Relaxed structures: Se

The crystal structure of Se was changed from P3121 to R-3 or P3221. The composition was held, and the atoms and the lattice relaxed within each structure's symmetry.

Se (P3121), relaxed in r2SCAN+D3(BJ) (our DFT code):
{"group": "P3_121", "cell": {"a": 4.325, "c": 5.022}, "sites": [["Se", "3a", 0, 0.2264, "2/3"]]}

Se (P3121), relaxed in r2SCAN+D3(BJ)+SOC (our DFT code):
{"group": "P3_121", "cell": {"a": 4.324, "c": 5.025}, "sites": [["Se", "3a", 0, 0.2266, "2/3"]]}

Se (R-3), relaxed in r2SCAN+D3(BJ) (our DFT code):
{"group": "R-3", "cell": {"a": 11.263, "c": 4.488}, "sites": [["Se", "18f", 0.0403, 0.836, 0.1195]]}

Se (R-3), relaxed in rVV10 (our DFT code):
{"group": "R-3", "cell": {"a": 11.14, "c": 4.628}, "sites": [["Se", "18f", 0.0396, 0.8279, 0.1233]]}

Se (R-3), relaxed in PBEsol+D3(BJ) (GPAW):
{"group": "R-3", "cell": {"a": 10.604, "c": 4.168}, "sites": [["Se", "18f", 0.0386, 0.8205, 0.1446]]}

Se (R-3), relaxed in r2SCAN+D3(BJ)+SOC (our DFT code):
{"group": "R-3", "cell": {"a": 11.266, "c": 4.486}, "sites": [["Se", "18f", 0.0404, 0.836, 0.1196]]}

Se (P3221), unstable to distortion according to a learned potential, relaxed in r2SCAN+D3(BJ) (our DFT code):
{"group": "P3_221", "cell": {"a": 7.804, "c": 4.862}, "sites": [["Se", "3a", 0, 0.1275, "1/3"], ["Se", "6c", 0.221, 0.6898, 0.0953]]}

Se (P3221), unstable to distortion according to a learned potential, relaxed in rVV10 (our DFT code):
{"group": "P3_221", "cell": {"a": 7.727, "c": 4.968}, "sites": [["Se", "3a", 0, 0.1328, "1/3"], ["Se", "6c", 0.2156, 0.6889, 0.0974]]}
